Crystal record: TiCu5Ag3 (Imm2)

This crystal was built from TiCu8 (I4/mmm) by replacing 37.5% of the Cu by Ag in an ordered pattern.

r2SCAN: meta-GGA DFT (our DFT code), gave the structure
HSE06: hybrid DFT (our DFT code), at the r2SCAN geometry
PBEsol: plane-wave DFT (our DFT code), relaxed for itself
PET-OMat-S: machine-learned potential, relaxed for itself

Computing times, on virtual CPUs of a shared AMD EPYC server
Method | k-points | One run
r2SCAN (our DFT code) | 9×9×9 | 3.8 min on 1 CPU
r2SCAN (VASP) | 9×9×9 | not given
PBEsol (our DFT code) | 9×9×9 | 2.7 min on 1 CPU
HSE06 (our DFT code) | 9×9×9 | 1.9 min on 16 CPUs
HSEsol (our DFT code) | 9×9×9 | 1.9 min on 16 CPUs
PET-OMat-S | n/a | under 1 s on 1 CPU
One run is the wall time to compute the 9-atom cell from scratch, at fixed geometry with those k-points, plus any analysis of its bands, orbitals and charges, which differs between methods.

HSE06 tends to make a metal's bands too wide and its moments too large, so a GGA is often nearer to measurement. The density of states is a broadened average over interpolated bands, and can be 20% or more from the value at the Fermi level itself. A review of the runs doubts the formation energy from HSE06 (our DFT code) and HSEsol (our DFT code), as a missing or small moment may come from starting with too little spin, or none.

data_TiCu5Ag3
_symmetry_space_group_name_H-M 'Imm2'
_symmetry_Int_Tables_number 44
_cell_length_a 3.379
_cell_length_b 8.501
_cell_length_c 8.823
_cell_angle_alpha 90
_cell_angle_beta 90
_cell_angle_gamma 90
loop_
_atom_site_label
_atom_site_fract_x
_atom_site_fract_y
_atom_site_fract_z
Ti1 0 0 0.0081
Cu1 0 0.3346 0.6522
Ag1 0 0.3273 0.328
Cu2 0 0 0.6576
Ag2 0 0 0.3396
Cu3 0 0.3334 0.0171

At 0 K, PET-OMat-S finds no imaginary vibration in a supercell of 72 atoms. In r2SCAN it is unstable against its elements.

Formation energy (eV/atom): r2SCAN gives 0.137, PBEsol gives 0.110, PET-OMat-S gives 0.098
Volume per atom (Å³): r2SCAN gives 14.08, PBEsol gives 13.76, PET-OMat-S gives 14.45
Bulk modulus (GPa): PET-OMat-S gives 113
Density of states within 0.4 eV of E_F (states/eV per atom): r2SCAN gives 0.64, HSE06 gives 0.50, PBEsol gives 0.67

It has no band gap in r2SCAN. It has none in HSE06 or HSEsol either.